Relaxed structures: MgHgS2

In MgHgS2, every Hg atom was replaced by Cd or Pb. Each began in the structure of MgHgS2, and the atoms and the lattice relaxed within its symmetry.

MgHgS2 (Pmc21), relaxed in HSE06 (VASP):
{"group": "Pmc2_1", "cell": {"a": 4.117, "b": 7.06, "c": 6.68}, "sites": [["Hg", "2b", 0.5, 0.3281, 0.5035], ["Mg", "2a", 0, 0.1685, 0.0002], ["S", "2a", 0, 0.1548, 0.3671], ["S", "2b", 0.5, 0.3253, 0.8879]]}

MgHgS2 (Pmc21), relaxed in PBEsol (VASP):
{"group": "Pmc2_1", "cell": {"a": 4.107, "b": 7.007, "c": 6.652}, "sites": [["Hg", "2b", 0.5, 0.3263, 0.5041], ["Mg", "2a", 0, 0.1703, 0.9999], ["S", "2a", 0, 0.1553, 0.3676], ["S", "2b", 0.5, 0.3269, 0.887]]}

MgHgS2 (Pmc21), relaxed in vdW-DF3-opt1 (Quantum ESPRESSO):
{"group": "Pmc2_1", "cell": {"a": 4.109, "b": 7.02, "c": 6.681}, "sites": [["Hg", "2b", 0.5, 0.3255, 0.5052], ["Mg", "2a", 0, 0.1703, 0.9999], ["S", "2a", 0, 0.1531, 0.3651], ["S", "2b", 0.5, 0.326, 0.8884]]}

MgHgS2 (Pmc21), relaxed in AM05 (SIESTA):
{"group": "Pmc2_1", "cell": {"a": 4.155, "b": 7.037, "c": 6.693}, "sites": [["Hg", "2b", 0.5, 0.3248, 0.5036], ["Mg", "2a", 0, 0.1709, 0.9999], ["S", "2a", 0, 0.1568, 0.3687], ["S", "2b", 0.5, 0.327, 0.8864]]}

MgCdS2 (Pmc21), relaxed in HSE06 (VASP):
{"group": "Pmc2_1", "cell": {"a": 4.099, "b": 7.079, "c": 6.629}, "sites": [["Cd", "2b", 0.5, 0.3306, 0.5016], ["Mg", "2a", 0, 0.1662, 0], ["S", "2a", 0, 0.1572, 0.3696], ["S", "2b", 0.5, 0.3254, 0.8874]]}

MgCdS2 (Pmc21), relaxed in PBEsol (VASP):
{"group": "Pmc2_1", "cell": {"a": 4.08, "b": 7.027, "c": 6.592}, "sites": [["Cd", "2b", 0.5, 0.3306, 0.5018], ["Mg", "2a", 0, 0.1673, 0.9999], ["S", "2a", 0, 0.1586, 0.371], ["S", "2b", 0.5, 0.327, 0.8859]]}

MgCdS2 (Pmc21), relaxed in r2SCAN (VASP):
{"group": "Pmc2_1", "cell": {"a": 4.093, "b": 7.069, "c": 6.626}, "sites": [["Cd", "2b", 0.5, 0.3307, 0.5018], ["Mg", "2a", 0, 0.1663, 0], ["S", "2a", 0, 0.1569, 0.3692], ["S", "2b", 0.5, 0.3252, 0.8876]]}

MgCdS2 (Pmc21), relaxed in AM05 (SIESTA):
{"group": "Pmc2_1", "cell": {"a": 4.115, "b": 7.091, "c": 6.626}, "sites": [["Cd", "2b", 0.5, 0.3308, 0.5012], ["Mg", "2a", 0, 0.1677, 0.9995], ["S", "2a", 0, 0.1597, 0.3727], ["S", "2b", 0.5, 0.3283, 0.8852]]}

MgPbS2 (Pmc21), unstable to distortion according to a learned potential, relaxed in PBEsol (VASP):
{"group": "Pmc2_1", "cell": {"a": 4.129, "b": 8.731, "c": 5.919}, "sites": [["Mg", "2a", 0, 0.1466, 0.9801], ["Pb", "2b", 0.5, 0.3308, 0.4554], ["S", "2a", 0, 0.1305, 0.4038], ["S", "2b", 0.5, 0.2922, 0.9192]]}

MgPbS2 (Pmc21), unstable to distortion according to a learned potential, relaxed in r2SCAN (VASP):
{"group": "Pmc2_1", "cell": {"a": 4.093, "b": 8.84, "c": 6.178}, "sites": [["Mg", "2a", 0, 0.1421, 0.9898], ["Pb", "2b", 0.5, 0.3248, 0.4718], ["S", "2a", 0, 0.1276, 0.3909], ["S", "2b", 0.5, 0.2802, 0.9061]]}

MgPbS2 (Pmc21), unstable to distortion according to a learned potential, relaxed in vdW-DF3-opt1 (Quantum ESPRESSO):
{"group": "Pmc2_1", "cell": {"a": 4.093, "b": 8.719, "c": 6.029}, "sites": [["Mg", "2a", 0, 0.1466, 0.9853], ["Pb", "2b", 0.5, 0.3312, 0.461], ["S", "2a", 0, 0.1284, 0.3974], ["S", "2b", 0.5, 0.2923, 0.9149]]}

MgPbS2 (Pmc21), unstable to distortion according to a learned potential, relaxed in AM05 (SIESTA):
{"group": "Pmc2_1", "cell": {"a": 4.217, "b": 8.793, "c": 5.913}, "sites": [["Mg", "2a", 0, 0.1475, 0.9763], ["Pb", "2b", 0.5, 0.3325, 0.4496], ["S", "2a", 0, 0.1324, 0.408], ["S", "2b", 0.5, 0.2942, 0.9247]]}

MgPbS2 (Pmc21), held on the lattice of MgHgS2, relaxed in HSE06 (VASP):
{"group": "Pmc2_1", "cell": {"a": 4.117, "b": 7.06, "c": 6.68}, "sites": [["Mg", "2a", 0, 0.2442, 0.0003], ["Pb", "2b", 0.5, 0.2091, 0.5404], ["S", "2a", 0, 0.0504, 0.2935], ["S", "2b", 0.5, 0.4066, 0.9244]]}

MgPbS2 (Pmc21), held on the lattice of MgHgS2, relaxed in PBEsol (VASP):
{"group": "Pmc2_1", "cell": {"a": 4.107, "b": 7.007, "c": 6.652}, "sites": [["Mg", "2a", 0, 0.2526, 0.004], ["Pb", "2b", 0.5, 0.1997, 0.5467], ["S", "2a", 0, 0.0443, 0.2908], ["S", "2b", 0.5, 0.414, 0.9171]]}

MgPbS2 (Pmc21), held on the lattice of MgHgS2, relaxed in r2SCAN (VASP):
{"group": "Pmc2_1", "cell": {"a": 4.116, "b": 7.054, "c": 6.689}, "sites": [["Mg", "2a", 0, 0.2434, 0], ["Pb", "2b", 0.5, 0.2099, 0.5397], ["S", "2a", 0, 0.0508, 0.2934], ["S", "2b", 0.5, 0.4058, 0.9255]]}

MgPbS2 (Pmc21), held on the lattice of MgHgS2, relaxed in AM05 (SIESTA):
{"group": "Pmc2_1", "cell": {"a": 4.156, "b": 7.037, "c": 6.693}, "sites": [["Mg", "2a", 0, 0.2583, 0.0085], ["Pb", "2b", 0.5, 0.1943, 0.5485], ["S", "2a", 0, 0.0394, 0.2886], ["S", "2b", 0.5, 0.4152, 0.913]]}
